TiNi4Al3 (I4/mmm)

TiNi4Al3 was derived from TiRh4In3 (I4/mmm) by replacing Rh by Ni, then replacing In by Al.

VASP relaxed the cell in r2SCAN, with PBE PAW potentials (Al, Ti_sv, Ni), a 450 eV cutoff, Gaussian smearing of 0.1 eV. A copy was also relaxed with the machine-learned potential MACE-MPA-0 and BEEF-vdW (VASP).

Computing times, on virtual CPUs of a shared Intel Xeon server
Method | k-points | One run
r2SCAN (VASP) | 9×9×9 | 4.3 min on 2 CPUs
BEEF-vdW (VASP) | 9×9×9 | 2.9 min on 1 CPU
MACE-MPA-0 | n/a | under 1 s on 1 CPU
One run is the wall time to compute the 8-atom cell from scratch, at fixed geometry with those k-points, plus any analysis of its bands, orbitals and charges, which differs between methods.

The properties listed below are for a state with no moment on Ni. BEEF-vdW is a GGA with nonlocal correlation for dispersion forces, fitted with surface chemistry in mind. The density of states is a broadened average over interpolated bands, and can be 20% or more from the value at the Fermi level itself.

The crystal is tetragonal, I4/mmm (No. 139), with a = 4.110 Å, c = 11.490 Å. Its sites are Ti 2a (0, 0, 0); Ni 8g (0, 1/2, 0.1261); Al 2b (0, 0, 1/2), 4e (0, 0, 0.2520).

At 0 K, MACE-MPA-0 finds no imaginary vibration in a supercell of 64 atoms.

Property | Method and value
Formation energy (eV/atom) | r2SCAN gives −0.661, MACE-MPA-0 gives −0.613, BEEF-vdW gives −0.636
Volume per atom (Å³) | r2SCAN gives 12.13, MACE-MPA-0 gives 12.41, BEEF-vdW gives 12.56
Bulk modulus (GPa) | MACE-MPA-0 gives 165
Density of states at E_F (states/eV per atom) | r2SCAN gives 0.40, BEEF-vdW gives 0.45

It has no band gap in r2SCAN, and the states at the Fermi level are mainly Ni d and Ti d. RPA@r2SCAN in the program VASP has no result, as it didn't converge within the allowed steps.